Crystal record: CsMgAgSe2 (Cmme)

This crystal was built from CsMgCuSe2 (Cmme) by replacing Cu by Ag.

The geometry is from HSE06 (our DFT code, 420 eV cutoff) under symmetry constraints. Single-point runs followed with mBJ (VASP). Values from r2SCAN (our DFT code) and the machine-learned potential PET-OMat-S follow a separate relaxation.

Computing times, on virtual CPUs of a shared AMD EPYC server
Method | k-points | One run
HSE06 (our DFT code) | 4×4×4 | 88 s on 4 CPUs
r2SCAN (our DFT code) | 4×4×4 | 59 s on 1 CPU
mBJ (VASP) | 4×4×4 | not given
DD-RSH-CAM (VASP) | 2×2×2 | not given
PET-OMat-S | n/a | under 1 s on 1 CPU
One run is the wall time to compute the 10-atom cell from scratch, at fixed geometry with those k-points, plus any analysis of its bands, orbitals and charges, which differs between methods. One run of DD-RSH-CAM (VASP) leaves out the run for its permittivity.

data_CsMgAgSe2
_symmetry_space_group_name_H-M 'Cmme'
_symmetry_Int_Tables_number 67
_cell_length_a 6.479
_cell_length_b 14.849
_cell_length_c 6.501
_cell_angle_alpha 90
_cell_angle_beta 90
_cell_angle_gamma 90
loop_
_atom_site_label
_atom_site_fract_x
_atom_site_fract_y
_atom_site_fract_z
Mg1 0.25 0 0.5
Ag1 0 0 0
Se1 0 0.105 0.702
Cs1 0 0.25 0.2352

Mg has 4 Se at 2.60 Å.

Property | Method and value
Band gap (eV) | HSE06 gives 3.06, r2SCAN gives 2.62, mBJ gives 2.90
Formation energy (eV/atom) | HSE06 gives −1.097, r2SCAN gives −1.139, PET-OMat-S gives −0.980
Volume per atom (Å³) | HSE06 gives 31.27, r2SCAN gives 30.54, PET-OMat-S gives 31.63
Bulk modulus (GPa) | PET-OMat-S gives 17
Harmonic-mean electron mass (m_e) | r2SCAN gives 0.384, mBJ gives 0.447
Harmonic-mean hole mass (m_e) | r2SCAN gives 0.79

In HSE06 the gap is direct. LDA in the program VASP disagrees on the volume per atom, giving 27.61 Å³. The hybrid DD-RSH-CAM in the program VASP disagrees on the band gap, giving 3.94 eV.

At 0 K, HSE06 finds no imaginary vibration at the zone centre, though PBEsol in our DFT code finds a vibration that is very soft or unstable.